Relaxed structures: Cr6CoRh

In Cr6CoRh, every Cr atom was replaced by Mn, Fe or Nb. Each began in the structure of Cr6CoRh, and the atoms and the lattice relaxed within its symmetry.

Cr6CoRh (P-4m2), spin-polarized, relaxed in PBEsol (GPAW):
{"group": "P-4m2", "cell": {"a": 4.509, "c": 9.05}, "sites": [["Co", "2g", 0, 0.5, 0.1234], ["Cr", "1b", 0.5, 0.5, 0], ["Cr", "1c", 0.5, 0.5, 0.5], ["Cr", "2f", 0.5, 0.5, 0.2439], ["Cr", "4j", 0, 0.2477, 0.8808], ["Cr", "4j", 0, 0.2563, 0.3659], ["Rh", "2g", 0, 0.5, 0.624]]}

Nb6CoRh (P-4m2), relaxed in PBEsol (GPAW):
{"group": "P-4m2", "cell": {"a": 5.062, "c": 10.126}, "sites": [["Co", "2g", 0, 0.5, 0.1249], ["Nb", "1b", 0.5, 0.5, 0], ["Nb", "1c", 0.5, 0.5, 0.5], ["Nb", "2f", 0.5, 0.5, 0.248], ["Nb", "4j", 0, 0.2497, 0.8783], ["Nb", "4j", 0, 0.251, 0.3713], ["Rh", "2g", 0, 0.5, 0.6249]]}
